Relaxed structures: TaNi5

In TaNi5, one Ta atom in 6 was replaced by Sc, Ti or Hf. All runs used one cell of 36 atoms, in which the atoms and the lattice relaxed.

Sc substituting for Ta in TaNi5 (Cmmm), 1 in 6, relaxed in r2SCAN:
{"group": "Cmmm", "cell": {"a": 10.62, "b": 10.797, "c": 7.232}, "sites": [["Ni", "4g", 0.1685, 0.5, 0], ["Ni", "4h", 0.1661, 0.5, 0.5], ["Ni", "4l", 0, 0.5, 0.2492], ["Ni", "8n", 0, 0.1681, 0.2525], ["Ni", "8o", 0.1735, 0, 0.2541], ["Ni", "8p", 0.1692, 0.1689, 0], ["Ni", "8q", 0.1679, 0.1666, 0.5], ["Ni", "16r", 0.171, 0.3335, 0.2503], ["Sc", "2a", 0, 0, 0], ["Ta", "2d", 0, 0, 0.5], ["Ta", "4i", 0, 0.3326, 0], ["Ta", "4j", 0, 0.3322, 0.5]]}

Sc substituting for Ta in TaNi5 (Cmmm), 1 in 6, relaxed in PBEsol:
{"group": "Cmmm", "cell": {"a": 10.597, "b": 10.77, "c": 7.205}, "sites": [["Ni", "4g", 0.1684, 0.5, 0], ["Ni", "4h", 0.1662, 0.5, 0.5], ["Ni", "4l", 0, 0.5, 0.2492], ["Ni", "8n", 0, 0.168, 0.2523], ["Ni", "8o", 0.1732, 0, 0.2538], ["Ni", "8p", 0.1689, 0.1687, 0], ["Ni", "8q", 0.1678, 0.1666, 0.5], ["Ni", "16r", 0.1709, 0.3335, 0.2502], ["Sc", "2a", 0, 0, 0], ["Ta", "2d", 0, 0, 0.5], ["Ta", "4i", 0, 0.3326, 0], ["Ta", "4j", 0, 0.3323, 0.5]]}

Ti substituting for Ta in TaNi5 (Cmmm), 1 in 6, relaxed in r2SCAN:
{"group": "Cmmm", "cell": {"a": 10.599, "b": 10.757, "c": 7.213}, "sites": [["Ni", "4g", 0.1675, 0.5, 0], ["Ni", "4h", 0.1674, 0.5, 0.5], ["Ni", "4l", 0, 0.5, 0.2504], ["Ni", "8n", 0, 0.1655, 0.2487], ["Ni", "8o", 0.1706, 0, 0.2487], ["Ni", "8p", 0.1666, 0.1657, 0], ["Ni", "8q", 0.1675, 0.1663, 0.5], ["Ni", "16r", 0.1712, 0.3333, 0.2496], ["Ta", "2d", 0, 0, 0.5], ["Ta", "4i", 0, 0.3327, 0], ["Ta", "4j", 0, 0.3319, 0.5], ["Ti", "2a", 0, 0, 0]]}

Ti substituting for Ta in TaNi5 (Cmmm), 1 in 6, relaxed in PBEsol:
{"group": "Cmmm", "cell": {"a": 10.576, "b": 10.733, "c": 7.187}, "sites": [["Ni", "4g", 0.1674, 0.5, 0], ["Ni", "4h", 0.1674, 0.5, 0.5], ["Ni", "4l", 0, 0.5, 0.2504], ["Ni", "8n", 0, 0.1654, 0.2486], ["Ni", "8o", 0.1704, 0, 0.2485], ["Ni", "8p", 0.1664, 0.1657, 0], ["Ni", "8q", 0.1674, 0.1663, 0.5], ["Ni", "16r", 0.1711, 0.3333, 0.2496], ["Ta", "2d", 0, 0, 0.5], ["Ta", "4i", 0, 0.3327, 0], ["Ta", "4j", 0, 0.332, 0.5], ["Ti", "2a", 0, 0, 0]]}

Hf substituting for Ta in TaNi5 (Cmmm), 1 in 6, relaxed in r2SCAN:
{"group": "Cmmm", "cell": {"a": 10.622, "b": 10.811, "c": 7.243}, "sites": [["Hf", "2a", 0, 0, 0], ["Ni", "4g", 0.1681, 0.5, 0], ["Ni", "4h", 0.1661, 0.5, 0.5], ["Ni", "4l", 0, 0.5, 0.2491], ["Ni", "8n", 0, 0.1686, 0.2529], ["Ni", "8o", 0.1732, 0, 0.2541], ["Ni", "8p", 0.1689, 0.1689, 0], ["Ni", "8q", 0.1676, 0.1668, 0.5], ["Ni", "16r", 0.1709, 0.3335, 0.2504], ["Ta", "2d", 0, 0, 0.5], ["Ta", "4i", 0, 0.333, 0], ["Ta", "4j", 0, 0.3333, 0.5]]}

Hf substituting for Ta in TaNi5 (Cmmm), 1 in 6, relaxed in PBEsol:
{"group": "Cmmm", "cell": {"a": 10.6, "b": 10.786, "c": 7.217}, "sites": [["Hf", "2a", 0, 0, 0], ["Ni", "4g", 0.168, 0.5, 0], ["Ni", "4h", 0.1661, 0.5, 0.5], ["Ni", "4l", 0, 0.5, 0.2491], ["Ni", "8n", 0, 0.1686, 0.2528], ["Ni", "8o", 0.173, 0, 0.254], ["Ni", "8p", 0.1688, 0.1688, 0], ["Ni", "8q", 0.1675, 0.1668, 0.5], ["Ni", "16r", 0.1708, 0.3335, 0.2504], ["Ta", "2d", 0, 0, 0.5], ["Ta", "4i", 0, 0.333, 0], ["Ta", "4j", 0, 0.3333, 0.5]]}
